Relaxed structures: Ni3AgIn2

One point defect at a time was put into Ni3AgIn2: Ni vacancy; Ag-on-Ni antisite. The perfect cell has 36 atoms. Its lattice was held, and the atoms relaxed.

Ni3AgIn2 (P-6m2), relaxed in r2SCAN:
{"group": "P-6m2", "cell": {"a": 5.141, "c": 4.347}, "sites": [["Ag", "1d", "1/3", "2/3", 0.5], ["In", "1a", 0, 0, 0], ["In", "1f", "2/3", "1/3", 0.5], ["Ni", "3j", 0.0018, 0.5009, 0]]}

A neutral Ni vacancy in Ni3AgIn2 (P-6m2), 36-atom cell, relaxed in r2SCAN:
{"group": "Amm2", "cell": {"a": 8.693, "b": 15.422, "c": 8.904}, "sites": [["Ag", "4c", 0.2418, 0, 0.3411], ["Ag", "8f", 0.2504, 0.167, 0.8331], ["In", "2a", 0, 0, 0.9956], ["In", "2b", 0.5, 0, 0.0016], ["In", "4c", 0.2456, 0, 0.6683], ["In", "4d", 0, 0.1592, 0.4963], ["In", "4e", 0.5, 0.1669, 0.5014], ["In", "8f", 0.2522, 0.1661, 0.1671], ["Ni", "2b", 0.5, 0, 0.5021], ["Ni", "4d", 0, 0.084, 0.2399], ["Ni", "4d", 0, 0.0854, 0.7515], ["Ni", "4d", 0, 0.1698, 0.9976], ["Ni", "4d", 0, 0.2497, 0.7474], ["Ni", "4e", 0.5, 0.0815, 0.2547], ["Ni", "4e", 0.5, 0.0833, 0.7509], ["Ni", "4e", 0.5, 0.1664, 0.9997], ["Ni", "4e", 0.5, 0.2495, 0.7518]]}

A neutral Ni vacancy in Ni3AgIn2 (P-6m2), 36-atom cell, relaxed in PBEsol:
{"group": "Amm2", "cell": {"a": 8.645, "b": 15.34, "c": 8.857}, "sites": [["Ag", "4c", 0.2421, 0, 0.3408], ["Ag", "8f", 0.2504, 0.1668, 0.8332], ["In", "2a", 0, 0, 0.9959], ["In", "2b", 0.5, 0, 0.0014], ["In", "4c", 0.245, 0, 0.6671], ["In", "4d", 0, 0.1585, 0.4965], ["In", "4e", 0.5, 0.1669, 0.5013], ["In", "8f", 0.2519, 0.1662, 0.1671], ["Ni", "2b", 0.5, 0, 0.5017], ["Ni", "4d", 0, 0.0836, 0.2404], ["Ni", "4d", 0, 0.0854, 0.7523], ["Ni", "4d", 0, 0.17, 0.9976], ["Ni", "4d", 0, 0.2495, 0.7478], ["Ni", "4e", 0.5, 0.0814, 0.2545], ["Ni", "4e", 0.5, 0.0832, 0.7507], ["Ni", "4e", 0.5, 0.1664, 0.9995], ["Ni", "4e", 0.5, 0.2494, 0.7518]]}

A neutral Ag-on-Ni antisite in Ni3AgIn2 (P-6m2), 36-atom cell, relaxed in r2SCAN:
{"group": "Amm2", "cell": {"a": 8.693, "b": 15.422, "c": 8.904}, "sites": [["Ag", "2a", 0, 0, 0.4969], ["Ag", "4c", 0.2543, 0, 0.3205], ["Ag", "8f", 0.2501, 0.1687, 0.8343], ["In", "2a", 0, 0, 0.9988], ["In", "2b", 0.5, 0, 0.0023], ["In", "4c", 0.2558, 0, 0.6833], ["In", "4d", 0, 0.1723, 0.4982], ["In", "4e", 0.5, 0.1661, 0.5013], ["In", "8f", 0.251, 0.1677, 0.1654], ["Ni", "2b", 0.5, 0, 0.5], ["Ni", "4d", 0, 0.0858, 0.2436], ["Ni", "4d", 0, 0.0862, 0.7529], ["Ni", "4d", 0, 0.1651, 0.998], ["Ni", "4d", 0, 0.2496, 0.7485], ["Ni", "4e", 0.5, 0.0845, 0.2506], ["Ni", "4e", 0.5, 0.0857, 0.7539], ["Ni", "4e", 0.5, 0.1674, 0.9995], ["Ni", "4e", 0.5, 0.2498, 0.7513]]}

A neutral Ag-on-Ni antisite in Ni3AgIn2 (P-6m2), 36-atom cell, relaxed in PBEsol:
{"group": "Amm2", "cell": {"a": 8.645, "b": 15.34, "c": 8.857}, "sites": [["Ag", "2a", 0, 0, 0.4971], ["Ag", "4c", 0.2541, 0, 0.3208], ["Ag", "8f", 0.2501, 0.1685, 0.8344], ["In", "2a", 0, 0, 0.9988], ["In", "2b", 0.5, 0, 0.0021], ["In", "4c", 0.2555, 0, 0.6822], ["In", "4d", 0, 0.1721, 0.4983], ["In", "4e", 0.5, 0.1661, 0.5012], ["In", "8f", 0.2508, 0.1677, 0.1655], ["Ni", "2b", 0.5, 0, 0.4995], ["Ni", "4d", 0, 0.0855, 0.2442], ["Ni", "4d", 0, 0.0862, 0.7529], ["Ni", "4d", 0, 0.1651, 0.998], ["Ni", "4d", 0, 0.2495, 0.7488], ["Ni", "4e", 0.5, 0.0843, 0.2507], ["Ni", "4e", 0.5, 0.0857, 0.7537], ["Ni", "4e", 0.5, 0.1673, 0.9993], ["Ni", "4e", 0.5, 0.2497, 0.7514]]}
